Relaxed structures: HfTiH4

In HfTiH4, one Ti atom in 4 was replaced by V or Fe. All runs used one cell of 24 atoms, in which the atoms and the lattice relaxed.

V substituting for Ti in HfTiH4 (R-3m), 1 in 4, relaxed in PBE (Quantum ESPRESSO):
{"group": "R-3m", "cell": {"a": 6.553, "c": 15.381}, "sites": [["H", "6c", 0, 0, 0.1196], ["H", "6c", 0, 0, 0.3693], ["H", "18h", 0.0003, 0.5001, 0.1231], ["H", "18h", 0.0078, 0.5039, 0.6316], ["Hf", "3b", 0, 0, 0.5], ["Hf", "9d", 0, 0.5, 0.5], ["Ti", "9e", 0, 0.5, 0], ["V", "3a", 0, 0, 0]]}

Fe substituting for Ti in HfTiH4 (R-3m), 1 in 4, relaxed in PBE (Quantum ESPRESSO):
{"group": "R-3m", "cell": {"a": 6.44, "c": 15.688}, "sites": [["Fe", "3a", 0, 0, 0], ["H", "6c", 0, 0, 0.1132], ["H", "6c", 0, 0, 0.3712], ["H", "18h", 0.001, 0.5005, 0.1208], ["H", "18h", 0.0166, 0.5083, 0.631], ["Hf", "3b", 0, 0, 0.5], ["Hf", "9d", 0, 0.5, 0.5], ["Ti", "9e", 0, 0.5, 0]]}
